Relaxed structures: Cd6S2Se3Te

Biaxial strain was applied to Cd6S2Se3Te in the (001) plane. Positive strain is tensile. Indices refer to the conventional cell of the ordered crystal (Cm). The atoms and the rest of the lattice relaxed, so that the only stress is the imposed one.

Cd6S2Se3Te (Cm), relaxed in HSE06 (our DFT code):
{"group": "Cm", "cell": {"a": 16.013, "b": 4.335, "c": 10.316, "beta": 105.38}, "sites": [["Cd", "2a", 0.0513, 0, 0.6129], ["Cd", "2a", 0.1207, 0, 0.2288], ["Cd", "2a", 0.218, 0.5, 0.9367], ["Cd", "2a", 0.2792, 0.5, 0.5542], ["Cd", "2a", 0.3851, 0, 0.2954], ["Cd", "2a", 0.4462, 0, 0.8722], ["S", "2a", 0.0698, 0.5, 0.7564], ["S", "2a", 0.402, 0.5, 0.4373], ["Se", "2a", 0.1814, 0, 0.4928], ["Se", "2a", 0.2392, 0, 0.0937], ["Se", "2a", 0.3473, 0.5, 0.8155], ["Te", "2a", 0.0114, 0.5, 0.1525]]}

Cd6S2Se3Te (Cm), relaxed in LDA (CP2K):
{"group": "Cm", "cell": {"a": 15.778, "b": 4.264, "c": 10.148, "beta": 105.61}, "sites": [["Cd", "2a", 0.0513, 0, 0.6121], ["Cd", "2a", 0.1213, 0, 0.2293], ["Cd", "2a", 0.2183, 0.5, 0.9367], ["Cd", "2a", 0.2791, 0.5, 0.5545], ["Cd", "2a", 0.3851, 0, 0.2948], ["Cd", "2a", 0.4464, 0, 0.8717], ["S", "2a", 0.0698, 0.5, 0.7561], ["S", "2a", 0.4014, 0.5, 0.4369], ["Se", "2a", 0.1812, 0, 0.4938], ["Se", "2a", 0.2391, 0, 0.0935], ["Se", "2a", 0.3473, 0.5, 0.8165], ["Te", "2a", 0.0114, 0.5, 0.1526]]}

Cd6S2Se3Te (Cm), -1.6% biaxial strain in the (001) plane, relaxed in HSE06 (our DFT code):
{"group": "Cm", "cell": {"a": 15.758, "b": 4.266, "c": 10.491, "beta": 105.07}, "sites": [["Cd", "2a", 0.052, 0, 0.6148], ["Cd", "2a", 0.1209, 0, 0.2293], ["Cd", "2a", 0.2187, 0.5, 0.9388], ["Cd", "2a", 0.2793, 0.5, 0.5546], ["Cd", "2a", 0.386, 0, 0.2969], ["Cd", "2a", 0.4464, 0, 0.873], ["S", "2a", 0.0711, 0.5, 0.7584], ["S", "2a", 0.4031, 0.5, 0.4389], ["Se", "2a", 0.1793, 0, 0.4884], ["Se", "2a", 0.2405, 0, 0.0955], ["Se", "2a", 0.3452, 0.5, 0.8114], ["Te", "2a", 0.0093, 0.5, 0.1482]]}

Cd6S2Se3Te (Cm), -1.6% biaxial strain in the (001) plane, relaxed in PBEsol (Quantum ESPRESSO):
{"group": "Cm", "cell": {"a": 15.619, "b": 4.229, "c": 10.407, "beta": 105.17}, "sites": [["Cd", "2a", 0.0518, 0, 0.6149], ["Cd", "2a", 0.1216, 0, 0.2291], ["Cd", "2a", 0.2184, 0.5, 0.9387], ["Cd", "2a", 0.2792, 0.5, 0.5547], ["Cd", "2a", 0.386, 0, 0.2979], ["Cd", "2a", 0.4467, 0, 0.8724], ["S", "2a", 0.0711, 0.5, 0.7581], ["S", "2a", 0.4029, 0.5, 0.4392], ["Se", "2a", 0.1788, 0, 0.4884], ["Se", "2a", 0.241, 0, 0.0953], ["Se", "2a", 0.3451, 0.5, 0.8117], ["Te", "2a", 0.009, 0.5, 0.148]]}

Cd6S2Se3Te (Cm), -1.6% biaxial strain in the (001) plane, relaxed in r2SCAN (our DFT code):
{"group": "Cm", "cell": {"a": 15.736, "b": 4.263, "c": 10.48, "beta": 105.11}, "sites": [["Cd", "2a", 0.0517, 0, 0.6147], ["Cd", "2a", 0.1214, 0, 0.2295], ["Cd", "2a", 0.2186, 0.5, 0.9386], ["Cd", "2a", 0.2791, 0.5, 0.5548], ["Cd", "2a", 0.3859, 0, 0.2972], ["Cd", "2a", 0.4466, 0, 0.8729], ["S", "2a", 0.0711, 0.5, 0.758], ["S", "2a", 0.4028, 0.5, 0.4389], ["Se", "2a", 0.1791, 0, 0.4887], ["Se", "2a", 0.2407, 0, 0.0952], ["Se", "2a", 0.3453, 0.5, 0.8116], ["Te", "2a", 0.0094, 0.5, 0.1483]]}

Cd6S2Se3Te (Cm), -1.6% biaxial strain in the (001) plane, relaxed in LDA (CP2K):
{"group": "Cm", "cell": {"a": 15.525, "b": 4.196, "c": 10.336, "beta": 105.33}, "sites": [["Cd", "2a", 0.0521, 0, 0.6144], ["Cd", "2a", 0.1215, 0, 0.2294], ["Cd", "2a", 0.2192, 0.5, 0.9391], ["Cd", "2a", 0.279, 0.5, 0.5547], ["Cd", "2a", 0.3862, 0, 0.2968], ["Cd", "2a", 0.4466, 0, 0.8724], ["S", "2a", 0.0712, 0.5, 0.7585], ["S", "2a", 0.4026, 0.5, 0.4389], ["Se", "2a", 0.1787, 0, 0.4887], ["Se", "2a", 0.2406, 0, 0.0956], ["Se", "2a", 0.3449, 0.5, 0.8119], ["Te", "2a", 0.009, 0.5, 0.148]]}

Cd6S2Se3Te (Cm), -0.8% biaxial strain in the (001) plane, relaxed in HSE06 (our DFT code):
{"group": "Cm", "cell": {"a": 15.886, "b": 4.3, "c": 10.404, "beta": 105.23}, "sites": [["Cd", "2a", 0.0516, 0, 0.6139], ["Cd", "2a", 0.1208, 0, 0.229], ["Cd", "2a", 0.2184, 0.5, 0.9378], ["Cd", "2a", 0.2792, 0.5, 0.5544], ["Cd", "2a", 0.3855, 0, 0.2962], ["Cd", "2a", 0.4463, 0, 0.8726], ["S", "2a", 0.0704, 0.5, 0.7575], ["S", "2a", 0.4025, 0.5, 0.4382], ["Se", "2a", 0.1803, 0, 0.4905], ["Se", "2a", 0.2399, 0, 0.0946], ["Se", "2a", 0.3463, 0.5, 0.8134], ["Te", "2a", 0.0104, 0.5, 0.1503]]}

Cd6S2Se3Te (Cm), -0.8% biaxial strain in the (001) plane, relaxed in PBEsol (Quantum ESPRESSO):
{"group": "Cm", "cell": {"a": 15.746, "b": 4.264, "c": 10.316, "beta": 105.32}, "sites": [["Cd", "2a", 0.0514, 0, 0.6138], ["Cd", "2a", 0.1214, 0, 0.2291], ["Cd", "2a", 0.2181, 0.5, 0.9375], ["Cd", "2a", 0.2792, 0.5, 0.5545], ["Cd", "2a", 0.3855, 0, 0.2969], ["Cd", "2a", 0.4465, 0, 0.8719], ["S", "2a", 0.0705, 0.5, 0.757], ["S", "2a", 0.4023, 0.5, 0.4383], ["Se", "2a", 0.1801, 0, 0.4909], ["Se", "2a", 0.2402, 0, 0.0943], ["Se", "2a", 0.3462, 0.5, 0.8139], ["Te", "2a", 0.0101, 0.5, 0.1501]]}

Cd6S2Se3Te (Cm), -0.8% biaxial strain in the (001) plane, relaxed in r2SCAN (our DFT code):
{"group": "Cm", "cell": {"a": 15.864, "b": 4.298, "c": 10.388, "beta": 105.26}, "sites": [["Cd", "2a", 0.0514, 0, 0.6137], ["Cd", "2a", 0.1213, 0, 0.2292], ["Cd", "2a", 0.2183, 0.5, 0.9374], ["Cd", "2a", 0.2791, 0.5, 0.5545], ["Cd", "2a", 0.3854, 0, 0.2964], ["Cd", "2a", 0.4465, 0, 0.8725], ["S", "2a", 0.0704, 0.5, 0.757], ["S", "2a", 0.4023, 0.5, 0.4381], ["Se", "2a", 0.1802, 0, 0.491], ["Se", "2a", 0.24, 0, 0.0942], ["Se", "2a", 0.3464, 0.5, 0.8136], ["Te", "2a", 0.0105, 0.5, 0.1505]]}

Cd6S2Se3Te (Cm), -0.8% biaxial strain in the (001) plane, relaxed in LDA (CP2K):
{"group": "Cm", "cell": {"a": 15.651, "b": 4.23, "c": 10.243, "beta": 105.46}, "sites": [["Cd", "2a", 0.0517, 0, 0.6133], ["Cd", "2a", 0.1213, 0, 0.2293], ["Cd", "2a", 0.2188, 0.5, 0.938], ["Cd", "2a", 0.279, 0.5, 0.5546], ["Cd", "2a", 0.3857, 0, 0.2958], ["Cd", "2a", 0.4465, 0, 0.872], ["S", "2a", 0.0706, 0.5, 0.7574], ["S", "2a", 0.402, 0.5, 0.438], ["Se", "2a", 0.18, 0, 0.4911], ["Se", "2a", 0.2399, 0, 0.0946], ["Se", "2a", 0.3461, 0.5, 0.8141], ["Te", "2a", 0.0102, 0.5, 0.1502]]}

Cd6S2Se3Te (Cm), +0.8% biaxial strain in the (001) plane, relaxed in HSE06 (our DFT code):
{"group": "Cm", "cell": {"a": 16.143, "b": 4.37, "c": 10.227, "beta": 105.54}, "sites": [["Cd", "2a", 0.051, 0, 0.6118], ["Cd", "2a", 0.1206, 0, 0.2287], ["Cd", "2a", 0.2177, 0.5, 0.9355], ["Cd", "2a", 0.2793, 0.5, 0.554], ["Cd", "2a", 0.3846, 0, 0.2944], ["Cd", "2a", 0.4461, 0, 0.8719], ["S", "2a", 0.0692, 0.5, 0.7554], ["S", "2a", 0.4014, 0.5, 0.4365], ["Se", "2a", 0.1825, 0, 0.4952], ["Se", "2a", 0.2385, 0, 0.0927], ["Se", "2a", 0.3484, 0.5, 0.8177], ["Te", "2a", 0.0126, 0.5, 0.1547]]}

Cd6S2Se3Te (Cm), +0.8% biaxial strain in the (001) plane, relaxed in PBEsol (Quantum ESPRESSO):
{"group": "Cm", "cell": {"a": 16.0, "b": 4.333, "c": 10.125, "beta": 105.63}, "sites": [["Cd", "2a", 0.0505, 0, 0.6113], ["Cd", "2a", 0.1214, 0, 0.2292], ["Cd", "2a", 0.2172, 0.5, 0.9347], ["Cd", "2a", 0.2794, 0.5, 0.5543], ["Cd", "2a", 0.3844, 0, 0.2947], ["Cd", "2a", 0.4464, 0, 0.8713], ["S", "2a", 0.069, 0.5, 0.7545], ["S", "2a", 0.401, 0.5, 0.4361], ["Se", "2a", 0.1825, 0, 0.4963], ["Se", "2a", 0.2386, 0, 0.0919], ["Se", "2a", 0.3486, 0.5, 0.8188], ["Te", "2a", 0.0126, 0.5, 0.1551]]}

Cd6S2Se3Te (Cm), +0.8% biaxial strain in the (001) plane, relaxed in r2SCAN (our DFT code):
{"group": "Cm", "cell": {"a": 16.12, "b": 4.367, "c": 10.198, "beta": 105.58}, "sites": [["Cd", "2a", 0.0506, 0, 0.6114], ["Cd", "2a", 0.1212, 0, 0.229], ["Cd", "2a", 0.2175, 0.5, 0.9347], ["Cd", "2a", 0.2791, 0.5, 0.5542], ["Cd", "2a", 0.3844, 0, 0.2945], ["Cd", "2a", 0.4463, 0, 0.8718], ["S", "2a", 0.0691, 0.5, 0.7547], ["S", "2a", 0.401, 0.5, 0.4362], ["Se", "2a", 0.1826, 0, 0.4961], ["Se", "2a", 0.2385, 0, 0.0919], ["Se", "2a", 0.3487, 0.5, 0.8183], ["Te", "2a", 0.0128, 0.5, 0.1554]]}

Cd6S2Se3Te (Cm), +0.8% biaxial strain in the (001) plane, relaxed in LDA (CP2K):
{"group": "Cm", "cell": {"a": 15.903, "b": 4.298, "c": 10.053, "beta": 105.75}, "sites": [["Cd", "2a", 0.0508, 0, 0.6107], ["Cd", "2a", 0.1213, 0, 0.2294], ["Cd", "2a", 0.2178, 0.5, 0.9352], ["Cd", "2a", 0.2792, 0.5, 0.5544], ["Cd", "2a", 0.3846, 0, 0.2936], ["Cd", "2a", 0.4463, 0, 0.8714], ["S", "2a", 0.0691, 0.5, 0.7548], ["S", "2a", 0.4008, 0.5, 0.4358], ["Se", "2a", 0.1825, 0, 0.4965], ["Se", "2a", 0.2383, 0, 0.0922], ["Se", "2a", 0.3485, 0.5, 0.819], ["Te", "2a", 0.0127, 0.5, 0.1551]]}

Cd6S2Se3Te (Cm), +1.6% biaxial strain in the (001) plane, relaxed in HSE06 (our DFT code):
{"group": "Cm", "cell": {"a": 16.271, "b": 4.404, "c": 10.135, "beta": 105.71}, "sites": [["Cd", "2a", 0.0506, 0, 0.6107], ["Cd", "2a", 0.1205, 0, 0.2286], ["Cd", "2a", 0.2173, 0.5, 0.9342], ["Cd", "2a", 0.2793, 0.5, 0.5538], ["Cd", "2a", 0.3842, 0, 0.2934], ["Cd", "2a", 0.446, 0, 0.8715], ["S", "2a", 0.0685, 0.5, 0.7543], ["S", "2a", 0.4009, 0.5, 0.4355], ["Se", "2a", 0.1835, 0, 0.4976], ["Se", "2a", 0.2378, 0, 0.0915], ["Se", "2a", 0.3494, 0.5, 0.82], ["Te", "2a", 0.0137, 0.5, 0.1571]]}

Cd6S2Se3Te (Cm), +1.6% biaxial strain in the (001) plane, relaxed in PBEsol (Quantum ESPRESSO):
{"group": "Cm", "cell": {"a": 16.127, "b": 4.367, "c": 10.025, "beta": 105.79}, "sites": [["Cd", "2a", 0.05, 0, 0.6099], ["Cd", "2a", 0.1214, 0, 0.2293], ["Cd", "2a", 0.2167, 0.5, 0.9332], ["Cd", "2a", 0.2795, 0.5, 0.5543], ["Cd", "2a", 0.3839, 0, 0.2935], ["Cd", "2a", 0.4463, 0, 0.871], ["S", "2a", 0.0683, 0.5, 0.753], ["S", "2a", 0.4003, 0.5, 0.4349], ["Se", "2a", 0.1838, 0, 0.4993], ["Se", "2a", 0.2378, 0, 0.0906], ["Se", "2a", 0.3498, 0.5, 0.8215], ["Te", "2a", 0.0139, 0.5, 0.1578]]}

Cd6S2Se3Te (Cm), +1.6% biaxial strain in the (001) plane, relaxed in r2SCAN (our DFT code):
{"group": "Cm", "cell": {"a": 16.248, "b": 4.402, "c": 10.1, "beta": 105.74}, "sites": [["Cd", "2a", 0.0502, 0, 0.6101], ["Cd", "2a", 0.1211, 0, 0.229], ["Cd", "2a", 0.2171, 0.5, 0.9332], ["Cd", "2a", 0.2792, 0.5, 0.5541], ["Cd", "2a", 0.3838, 0, 0.2934], ["Cd", "2a", 0.4462, 0, 0.8715], ["S", "2a", 0.0683, 0.5, 0.7533], ["S", "2a", 0.4004, 0.5, 0.4351], ["Se", "2a", 0.1838, 0, 0.499], ["Se", "2a", 0.2378, 0, 0.0906], ["Se", "2a", 0.3498, 0.5, 0.8209], ["Te", "2a", 0.014, 0.5, 0.1581]]}

Cd6S2Se3Te (Cm), +1.6% biaxial strain in the (001) plane, relaxed in LDA (CP2K):
{"group": "Cm", "cell": {"a": 16.029, "b": 4.332, "c": 9.954, "beta": 105.9}, "sites": [["Cd", "2a", 0.0503, 0, 0.6093], ["Cd", "2a", 0.1213, 0, 0.2295], ["Cd", "2a", 0.2173, 0.5, 0.9337], ["Cd", "2a", 0.2793, 0.5, 0.5544], ["Cd", "2a", 0.384, 0, 0.2923], ["Cd", "2a", 0.4463, 0, 0.8712], ["S", "2a", 0.0683, 0.5, 0.7534], ["S", "2a", 0.4001, 0.5, 0.4345], ["Se", "2a", 0.1837, 0, 0.4995], ["Se", "2a", 0.2374, 0, 0.0908], ["Se", "2a", 0.3497, 0.5, 0.8217], ["Te", "2a", 0.014, 0.5, 0.1578]]}

Cd6S2Se3Te (Cm), +1.6% biaxial strain in the (001) plane, other dimensions held, relaxed in HSE06 (our DFT code):
{"group": "Cm", "cell": {"a": 16.271, "b": 4.404, "c": 10.328, "beta": 105.61}, "sites": [["Cd", "2a", 0.0512, 0, 0.612], ["Cd", "2a", 0.1203, 0, 0.2287], ["Cd", "2a", 0.2179, 0.5, 0.9359], ["Cd", "2a", 0.2794, 0.5, 0.554], ["Cd", "2a", 0.3848, 0, 0.2942], ["Cd", "2a", 0.446, 0, 0.872], ["S", "2a", 0.0691, 0.5, 0.7558], ["S", "2a", 0.4015, 0.5, 0.4365], ["Se", "2a", 0.1825, 0, 0.4945], ["Se", "2a", 0.2382, 0, 0.0931], ["Se", "2a", 0.3482, 0.5, 0.8171], ["Te", "2a", 0.0125, 0.5, 0.1545]]}

Cd6S2Se3Te (Cm), +1.6% biaxial strain in the (001) plane, other dimensions held, relaxed in PBEsol (Quantum ESPRESSO):
{"group": "Cm", "cell": {"a": 16.127, "b": 4.367, "c": 10.233, "beta": 105.71}, "sites": [["Cd", "2a", 0.051, 0, 0.6117], ["Cd", "2a", 0.1209, 0, 0.229], ["Cd", "2a", 0.2176, 0.5, 0.9354], ["Cd", "2a", 0.2795, 0.5, 0.5541], ["Cd", "2a", 0.3847, 0, 0.2946], ["Cd", "2a", 0.4462, 0, 0.8714], ["S", "2a", 0.069, 0.5, 0.7551], ["S", "2a", 0.4012, 0.5, 0.4364], ["Se", "2a", 0.1824, 0, 0.4954], ["Se", "2a", 0.2384, 0, 0.0926], ["Se", "2a", 0.3483, 0.5, 0.8179], ["Te", "2a", 0.0125, 0.5, 0.1546]]}

Cd6S2Se3Te (Cm), +1.6% biaxial strain in the (001) plane, other dimensions held, relaxed in r2SCAN (our DFT code):
{"group": "Cm", "cell": {"a": 16.248, "b": 4.402, "c": 10.306, "beta": 105.68}, "sites": [["Cd", "2a", 0.051, 0, 0.6117], ["Cd", "2a", 0.1208, 0, 0.2289], ["Cd", "2a", 0.2178, 0.5, 0.9354], ["Cd", "2a", 0.2793, 0.5, 0.5541], ["Cd", "2a", 0.3846, 0, 0.2944], ["Cd", "2a", 0.4461, 0, 0.8718], ["S", "2a", 0.069, 0.5, 0.7552], ["S", "2a", 0.4012, 0.5, 0.4364], ["Se", "2a", 0.1826, 0, 0.4953], ["Se", "2a", 0.2383, 0, 0.0925], ["Se", "2a", 0.3484, 0.5, 0.8175], ["Te", "2a", 0.0126, 0.5, 0.155]]}

Cd6S2Se3Te (Cm), +1.6% biaxial strain in the (001) plane, other dimensions held, relaxed in LDA (CP2K):
{"group": "Cm", "cell": {"a": 16.029, "b": 4.332, "c": 10.161, "beta": 105.83}, "sites": [["Cd", "2a", 0.0513, 0, 0.6112], ["Cd", "2a", 0.1209, 0, 0.2292], ["Cd", "2a", 0.2181, 0.5, 0.9359], ["Cd", "2a", 0.2793, 0.5, 0.5543], ["Cd", "2a", 0.3848, 0, 0.2936], ["Cd", "2a", 0.4461, 0, 0.8716], ["S", "2a", 0.0691, 0.5, 0.7554], ["S", "2a", 0.401, 0.5, 0.436], ["Se", "2a", 0.1824, 0, 0.4956], ["Se", "2a", 0.2381, 0, 0.0928], ["Se", "2a", 0.3482, 0.5, 0.8182], ["Te", "2a", 0.0125, 0.5, 0.1547]]}
